Monoclinic FeCo2Ni5 from first principles

FeCo2Ni5 was derived from Co3Ni5 (P2/m) by replacing 33.3% of the Co by Fe in an ordered pattern.

Method
Structure relaxed by r2SCAN in our DFT code. Relaxed separately: the hybrid HSE06 (our DFT code) and PBEsol (our DFT code).

Computing times, on virtual CPUs of a shared AMD EPYC server
Method | k-points | One run
r2SCAN (our DFT code) | 8×10×7 | 2.1 min on 2 CPUs
PBEsol (our DFT code) | 8×10×7 | 3 min on 1 CPU
mBEEF (VASP) | 8×10×7 | not given
r2SCAN (our DFT code, second run) | 8×10×7 | 69 s on 2 CPUs
HSE06 (our DFT code) | 7×8×6 | 79 s on 12 CPUs
PBEsol+DMFT (w2dynamics) | 10×8×8 | not given
One run is the wall time to compute the 8-atom cell from scratch, at fixed geometry with those k-points, plus any analysis of its bands, orbitals and charges, which differs between methods. DMFT's k-points and times are for primitive cells, which can have fewer atoms, and one run covers its bands and all the iterations of its loop.

r2SCAN tends to overstate a metal's moments. HSE06 tends to make a metal's bands too wide and its moments too large, so a GGA is often nearer to measurement. The density of states is a broadened average over interpolated bands, and can be 20% or more from the value at the Fermi level itself. Bulk FeCo2Ni5 was computed with parallel spins. At its relaxed geometry under PBEsol, one antiparallel start ends about 50 meV per magnetic atom higher, and no other order was tried.

Structure
The crystal is monoclinic (P2/m). Its primitive cell in extended XYZ format, in Å:
8
Lattice="4.9346 0 0.0516 0 3.5305 0 -2.362 0 4.9096" pbc="T T T"
Fe 0 0 0
Co -1.124 1.765 3.672
Co 3.696 1.765 1.289
Ni 2.467 0 0.026
Ni 0.051 0 2.466
Ni 2.522 0 2.495
Ni 1.262 1.765 1.239
Ni 1.311 1.765 3.722

Properties
Formation energy (eV/atom): r2SCAN gives −0.033, HSE06 gives −0.159, PBEsol gives −0.016
Spin moment per atom (μB): r2SCAN gives 1.26, HSE06 gives 1.40, PBEsol gives 1.12
Volume per atom (Å³): r2SCAN gives 10.75, HSE06 gives 11.41, PBEsol gives 10.48
Bulk modulus (GPa): PBEsol gives 230
Density of states within 0.4 eV of E_F (states/eV per atom): r2SCAN gives 0.90, HSE06 gives 0.33, PBEsol gives 1.15

It has no band gap in r2SCAN, and the states at the Fermi level are mainly Ni d and Co d. It has none in HSE06 either. The force field EAM disagrees on the bulk modulus, giving 171 GPa. The hybrid HISS in our DFT code has no result, as its relaxation didn't settle in 14 steps. Dynamical mean-field theory (PBEsol+DMFT in w2dynamics; U = 7.3 eV and J = 0.88 eV on Co d; U = 6.6 eV and J = 0.82 eV on Fe d; U = 8.5 eV and J = 0.93 eV on Ni d) describes the paramagnet at 600 K. Such results depend on U and J. The paramagnet is a metal whose carriers scatter off the localised d electrons of Fe, so no mass enhancement is given. It has unscreened d moments of up to 2.4 μB.

Stability
At 0 K, r2SCAN finds no imaginary vibration at the zone centre.